Relaxed structures: AlGa3AsSb3

Biaxial strain was applied to AlGa3AsSb3 in the (0001) plane. Positive strain is tensile. Indices refer to the conventional cell of the ordered crystal (P3m1). The atoms and the rest of the lattice relaxed, so that the only stress is the imposed one.

AlGa3AsSb3 (P3m1), relaxed in r2SCAN (VASP):
{"group": "P3m1", "cell": {"a": 4.255, "c": 14.044}, "sites": [["Al", "1a", 0, 0, 0.2465], ["As", "1c", "2/3", "1/3", 0.8126], ["Ga", "1a", 0, 0, 0.7597], ["Ga", "1c", "2/3", "1/3", 0.5034], ["Ga", "1c", "2/3", "1/3", 0.9886], ["Sb", "1a", 0, 0, 0.0559], ["Sb", "1a", 0, 0, 0.5694], ["Sb", "1c", "2/3", "1/3", 0.3141]]}

AlGa3AsSb3 (P3m1), relaxed in PBEsol (VASP):
{"group": "P3m1", "cell": {"a": 4.243, "c": 13.998}, "sites": [["Al", "1c", "2/3", "1/3", 0.2464], ["As", "1b", "1/3", "2/3", 0.8121], ["Ga", "1b", "1/3", "2/3", 0.5036], ["Ga", "1b", "1/3", "2/3", 0.9885], ["Ga", "1c", "2/3", "1/3", 0.7599], ["Sb", "1b", "1/3", "2/3", 0.3146], ["Sb", "1c", "2/3", "1/3", 0.0556], ["Sb", "1c", "2/3", "1/3", 0.5696]]}

AlGa3AsSb3 (P3m1), -2% biaxial strain in the (0001) plane, relaxed in r2SCAN (VASP):
{"group": "P3m1", "cell": {"a": 4.17, "c": 14.155}, "sites": [["Al", "1a", 0, 0, 0.2453], ["As", "1c", "2/3", "1/3", 0.8132], ["Ga", "1a", 0, 0, 0.7591], ["Ga", "1c", "2/3", "1/3", 0.5024], ["Ga", "1c", "2/3", "1/3", 0.9874], ["Sb", "1a", 0, 0, 0.0566], ["Sb", "1a", 0, 0, 0.5707], ["Sb", "1c", "2/3", "1/3", 0.3155]]}

AlGa3AsSb3 (P3m1), -2% biaxial strain in the (0001) plane, relaxed in PBEsol (VASP):
{"group": "Cm", "cell": {"a": 7.198, "b": 4.159, "c": 14.124, "beta": 90.0}, "sites": [["Al", "2a", 0.3333, 0, 0.755], ["As", "2a", 0.1667, 0.5, 0.1873], ["Ga", "2a", "1/6", 0.5, 0.4973], ["Ga", "2a", 0.1667, 0.5, 0.0131], ["Ga", "2a", 0.3334, 0, 0.2407], ["Sb", "2a", 0.1667, 0.5, 0.6839], ["Sb", "2a", 0.3332, 0, 0.4289], ["Sb", "2a", 0.3333, 0, 0.9437]]}

AlGa3AsSb3 (P3m1), -1% biaxial strain in the (0001) plane, relaxed in r2SCAN (VASP):
{"group": "P3m1", "cell": {"a": 4.212, "c": 14.098}, "sites": [["Al", "1c", "2/3", "1/3", 0.2459], ["As", "1b", "1/3", "2/3", 0.8129], ["Ga", "1b", "1/3", "2/3", 0.5029], ["Ga", "1b", "1/3", "2/3", 0.988], ["Ga", "1c", "2/3", "1/3", 0.7594], ["Sb", "1b", "1/3", "2/3", 0.3148], ["Sb", "1c", "2/3", "1/3", 0.0562], ["Sb", "1c", "2/3", "1/3", 0.57]]}

AlGa3AsSb3 (P3m1), -1% biaxial strain in the (0001) plane, relaxed in PBEsol (VASP):
{"group": "Cm", "cell": {"a": 7.272, "b": 4.201, "c": 14.06, "beta": 90.0}, "sites": [["Al", "2a", 0.1667, 0.5, 0.2457], ["As", "2a", 0.3333, 0, 0.8124], ["Ga", "2a", 0.1666, 0.5, 0.7596], ["Ga", "2a", 0.3333, 0, 0.9877], ["Ga", "2a", 0.3333, 0, 0.5032], ["Sb", "2a", 0.1667, 0.5, 0.0559], ["Sb", "2a", 0.1668, 0.5, 0.5704], ["Sb", "2a", 0.3333, 0, 0.3153]]}

AlGa3AsSb3 (P3m1), +1% biaxial strain in the (0001) plane, relaxed in r2SCAN (VASP):
{"group": "Cm", "cell": {"a": 7.443, "b": 4.297, "c": 13.993, "beta": 90.0}, "sites": [["Al", "2a", 0.1667, 0.5, 0.2471], ["As", "2a", 0.3333, 0, 0.8123], ["Ga", "2a", 0.1666, 0.5, 0.7599], ["Ga", "2a", 0.3333, 0, 0.9892], ["Ga", "2a", 0.3334, 0, 0.5038], ["Sb", "2a", 0.1667, 0.5, 0.0556], ["Sb", "2a", 0.1667, 0.5, 0.5688], ["Sb", "2a", 0.3333, 0, 0.3135]]}

AlGa3AsSb3 (P3m1), +1% biaxial strain in the (0001) plane, relaxed in PBEsol (VASP):
{"group": "Cm", "cell": {"a": 7.419, "b": 4.286, "c": 13.94, "beta": 90.0}, "sites": [["Al", "2a", 0.1667, 0.5, 0.247], ["As", "2a", 0.3333, 0, 0.8118], ["Ga", "2a", 0.1666, 0.5, 0.7603], ["Ga", "2a", 0.3333, 0, 0.9891], ["Ga", "2a", 0.3334, 0, 0.504], ["Sb", "2a", 0.1667, 0.5, 0.0552], ["Sb", "2a", 0.1668, 0.5, 0.569], ["Sb", "2a", 0.3333, 0, 0.3138]]}

AlGa3AsSb3 (P3m1), +2% biaxial strain in the (0001) plane, relaxed in r2SCAN (VASP):
{"group": "P3m1", "cell": {"a": 4.34, "c": 13.944}, "sites": [["Al", "1c", "2/3", "1/3", 0.2477], ["As", "1b", "1/3", "2/3", 0.812], ["Ga", "1b", "1/3", "2/3", 0.5042], ["Ga", "1b", "1/3", "2/3", 0.9898], ["Ga", "1c", "2/3", "1/3", 0.7602], ["Sb", "1b", "1/3", "2/3", 0.3129], ["Sb", "1c", "2/3", "1/3", 0.0552], ["Sb", "1c", "2/3", "1/3", 0.5682]]}

AlGa3AsSb3 (P3m1), +2% biaxial strain in the (0001) plane, relaxed in PBEsol (VASP):
{"group": "Cm", "cell": {"a": 7.492, "b": 4.328, "c": 13.884, "beta": 90.0}, "sites": [["Al", "2a", 0.1667, 0.5, 0.7523], ["As", "2a", 0.3333, 0, 0.1885], ["Ga", "2a", 0.1666, 0.5, 0.2395], ["Ga", "2a", 0.3333, 0, 0.0103], ["Ga", "2a", 0.3333, 0, 0.4955], ["Sb", "2a", 0.1667, 0.5, 0.9451], ["Sb", "2a", 0.1667, 0.5, 0.4317], ["Sb", "2a", 0.3333, 0, 0.6869]]}

AlGa3AsSb3 (P3m1), +2% biaxial strain in the (0001) plane, other dimensions held, relaxed in r2SCAN (VASP):
{"group": "Cm", "cell": {"a": 7.517, "b": 4.34, "c": 14.044, "beta": 90.01}, "sites": [["Al", "2a", 0.3333, 0, 0.7526], ["As", "2a", 0.1667, 0.5, 0.1876], ["Ga", "2a", 0.1667, 0.5, 0.4961], ["Ga", "2a", 0.1667, 0.5, 0.0104], ["Ga", "2a", 0.3333, 0, 0.24], ["Sb", "2a", 0.1666, 0.5, 0.6869], ["Sb", "2a", 0.3333, 0, 0.4315], ["Sb", "2a", 0.3333, 0, 0.9446]]}

AlGa3AsSb3 (P3m1), +2% biaxial strain in the (0001) plane, other dimensions held, relaxed in PBEsol (VASP):
{"group": "Cm", "cell": {"a": 7.492, "b": 4.328, "c": 14.002, "beta": 90.01}, "sites": [["Al", "2a", 0.3333, 0, 0.7527], ["As", "2a", 0.1667, 0.5, 0.1881], ["Ga", "2a", 0.1666, 0.5, 0.0105], ["Ga", "2a", 0.1667, 0.5, 0.4959], ["Ga", "2a", 0.3333, 0, 0.2398], ["Sb", "2a", 0.1667, 0.5, 0.6866], ["Sb", "2a", 0.3332, 0, 0.9449], ["Sb", "2a", 0.3333, 0, 0.4314]]}
